Orthorhombic Li3ClI2 from first principles

The starting structure is a calculated one from the Alexandria database (agm003424585).

Our DFT code relaxed the cell in r2SCAN, with our DFT code's soft PAW datasets, plane waves to 500 eV, Gaussian smearing of 0.02 eV. That geometry also served for the hybrid HSE06 (our DFT code). A copy was also relaxed with PBEsol (our DFT code) and the machine-learned potential PET-OMat-S+D3(BJ).

Computing times, on virtual CPUs of a shared AMD EPYC server
Method | k-points | One run
r2SCAN (our DFT code) | 6×6×6 | 49 s on 1 CPU
PBEsol (our DFT code) | 6×6×6 | 34 s on 1 CPU
r2SCAN+D3(BJ) (GPAW) | 6×6×6 | not given
mTASK (VASP) | 6×6×6 | not given
HSE12s (our DFT code) | 3×3×3 | 30 s on 1 CPU
HSE06 (our DFT code) | 3×3×3 | 31 s on 1 CPU
HSE06+BSE (VASP) | 5×5×5 | not given
PET-OMat-S+D3(BJ) | n/a | under 1 s on 1 CPU
One run is the wall time to compute the 6-atom cell from scratch, at fixed geometry with those k-points, plus any analysis of its bands, orbitals and charges, which differs between methods. The time of a method with +BSE in its name includes its semilocal bands and screening, but not the run whose gap it borrows.

Spin-orbit coupling is left out of the properties listed below, though the crystal holds I. The formation energy's elemental references include the I2 molecule.

data_Li3ClI2
_symmetry_space_group_name_H-M 'Imm2'
_symmetry_Int_Tables_number 44
_cell_length_a 4.34
_cell_length_b 13.069
_cell_length_c 5.99
_cell_angle_alpha 90
_cell_angle_beta 90
_cell_angle_gamma 90
loop_
_atom_site_label
_atom_site_fract_x
_atom_site_fract_y
_atom_site_fract_z
Li1 0 0 0.9975
Li2 0 0.3504 0.0774
Cl1 0 0.5 0.3026
I1 0 0.1626 0.297

Property | r2SCAN | HSE06 | PBEsol | PET-OMat-S+D3(BJ)
Band gap (eV) | 4.78 | 5.18 | 4.06 | n/a
Formation energy (eV/atom) | −1.678 | n/a | −1.523 | −1.647
Volume per atom (Å³) | 28.31 | n/a | 27.42 | 26.61
Mean static permittivity | 5.0 | n/a | 5.2 | n/a
Bulk modulus (GPa) | n/a | n/a | 19 | 20
Harmonic-mean electron mass (m_e) | 0.409 | n/a | 0.390 | n/a
Harmonic-mean hole mass (m_e) | 1.12 | n/a | 1.05 | n/a

In r2SCAN the gap is indirect; the valence edge is mainly I p; the conduction edge is mainly Li s and I s. mTASK in the program VASP disagrees on the band gap, giving 7.65 eV. Excitons were added by the Bethe-Salpeter equation (HSE06+BSE, in VASP), on PBEsol bands moved rigidly to the gap of HSE06. The equation's k-mesh and limited bands can put its refractive index 5% off, or 10% near the absorption edge. HSE06's gap is often 1 to 3 eV too narrow in a wide-gap crystal, and about 1 eV in a thin film, which puts the excitons too low by as much, and an index up to 15% too high. In HSE06+BSE, the mean refractive index at 589 nm is 1.98.

At 0 K, r2SCAN finds no imaginary vibration at the zone centre.